Relaxed structures: Sc2CuAl

In Sc2CuAl, a fraction x of the Cu atoms was replaced by Ag. Every composition used one cell of 16 atoms with 4 of these sites, and the atoms and the lattice relaxed.

Sc2CuAl (Fm-3m), relaxed in LDA (VASP):
{"group": "Fm-3m", "cell": {"a": 6.536}, "sites": [["Al", "4b", 0, 0, 0.5], ["Cu", "4a", 0, 0, 0], ["Sc", "8c", 0.25, 0.25, 0.25]]}

Sc2AgAl (Fm-3m), relaxed in LDA (VASP):
{"group": "Fm-3m", "cell": {"a": 6.704}, "sites": [["Ag", "4a", 0, 0, 0], ["Al", "4b", 0, 0, 0.5], ["Sc", "8c", 0.25, 0.25, 0.25]]}
